Relaxed structures: HfSn7B4N4

In HfSn7B4N4, every Sn atom was replaced by Ti or Zr. Each began in the structure of HfSn7B4N4, and the atoms and the lattice relaxed within its symmetry.

HfSn7B4N4 (Cm), relaxed in r2SCAN (VASP):
{"group": "Cm", "cell": {"a": 6.503, "b": 6.218, "c": 13.76, "beta": 97.72}, "sites": [["B", "2a", 0.1284, 0, 0.0024], ["B", "2a", 0.1311, 0.5, 0.0044], ["B", "4b", 0.1368, 0.2498, 0.028], ["Hf", "2a", 0.239, 0.5, 0.3858], ["N", "2a", 0.2828, 0, 0.5492], ["N", "2a", 0.2908, 0.5, 0.5301], ["N", "4b", 0.4826, 0.2493, 0.3618], ["Sn", "2a", 0.2401, 0, 0.3988], ["Sn", "2a", 0.3406, 0.5, 0.8703], ["Sn", "2a", 0.345, 0, 0.8723], ["Sn", "4b", 0.4309, 0.2499, 0.1815], ["Sn", "4b", 0.4508, 0.2557, 0.622]]}

HfTi7B4N4 (Cm), relaxed in PBEsol (Quantum ESPRESSO):
{"group": "Cm", "cell": {"a": 6.297, "b": 6.05, "c": 8.703, "beta": 100.39}, "sites": [["B", "2a", 0.1386, 0, 0.0536], ["B", "2a", 0.1387, 0.5, 0.0559], ["B", "4b", 0.1107, 0.25, 0.9429], ["Hf", "2a", 0.2198, 0.5, 0.3792], ["N", "2a", 0.2809, 0, 0.6232], ["N", "2a", 0.2818, 0.5, 0.6268], ["N", "4b", 0.4694, 0.25, 0.3781], ["Ti", "2a", 0.2214, 0, 0.3865], ["Ti", "2a", 0.3393, 0.5, 0.8571], ["Ti", "2a", 0.3394, 0, 0.8557], ["Ti", "4b", 0.0299, 0.2499, 0.6191], ["Ti", "4b", 0.41, 0.2499, 0.1409]]}

HfZr7B4N4 (Cm), relaxed in PBEsol (Quantum ESPRESSO):
{"group": "Cm", "cell": {"a": 6.662, "b": 6.352, "c": 9.623, "beta": 100.02}, "sites": [["B", "2a", 0.136, 0, 0.045], ["B", "2a", 0.1363, 0.5, 0.0444], ["B", "4b", 0.1137, 0.25, 0.9546], ["Hf", "2a", 0.2223, 0.5, 0.3894], ["N", "2a", 0.2798, 0.5, 0.6178], ["N", "2a", 0.2803, 0, 0.6209], ["N", "4b", 0.4698, 0.2499, 0.3798], ["Zr", "2a", 0.2223, 0, 0.3894], ["Zr", "2a", 0.3385, 0.5, 0.8539], ["Zr", "2a", 0.3387, 0, 0.8543], ["Zr", "4b", 0.0282, 0.2501, 0.6124], ["Zr", "4b", 0.4113, 0.25, 0.1456]]}

HfTi7B4N4 (Cm), held on the lattice of HfSn7B4N4, relaxed in r2SCAN (VASP) (doubtful: a control may not isolate what it is meant to, or may not be quite as described):
{"group": "Cm", "cell": {"a": 6.504, "b": 6.218, "c": 13.76, "beta": 97.75}, "sites": [["B", "2a", 0.1529, 0, 0.1287], ["B", "2a", 0.1531, 0.5, 0.1293], ["B", "4b", 0.1328, 0.2499, 0.0582], ["Hf", "2a", 0.2094, 0.5, 0.3269], ["N", "2a", 0.254, 0, 0.4826], ["N", "2a", 0.2546, 0.5, 0.4857], ["N", "4b", 0.4617, 0.25, 0.3347], ["Ti", "2a", 0.2098, 0, 0.3281], ["Ti", "2a", 0.3688, 0.5, 0.0091], ["Ti", "2a", 0.3688, 0, 0.0091], ["Ti", "4b", 0.0019, 0.2502, 0.476], ["Ti", "4b", 0.4179, 0.25, 0.1814]]}

HfTi7B4N4 (Cm), held on the lattice of HfSn7B4N4, relaxed in PBEsol (Quantum ESPRESSO) (doubtful: a control may not isolate what it is meant to, or may not be quite as described):
{"group": "Cm", "cell": {"a": 6.528, "b": 6.219, "c": 12.843, "beta": 97.67}, "sites": [["B", "2a", 0.1535, 0, 0.1212], ["B", "2a", 0.1535, 0.5, 0.1217], ["B", "4b", 0.1338, 0.2499, 0.0466], ["Hf", "2a", 0.2087, 0.5, 0.3321], ["N", "2a", 0.2477, 0, 0.4965], ["N", "2a", 0.2591, 0.5, 0.5012], ["N", "4b", 0.4608, 0.2502, 0.3389], ["Ti", "2a", 0.2097, 0, 0.3346], ["Ti", "2a", 0.3701, 0, 0.9943], ["Ti", "2a", 0.3701, 0.5, 0.9943], ["Ti", "4b", 0.0012, 0.245, 0.4897], ["Ti", "4b", 0.418, 0.25, 0.1769]]}
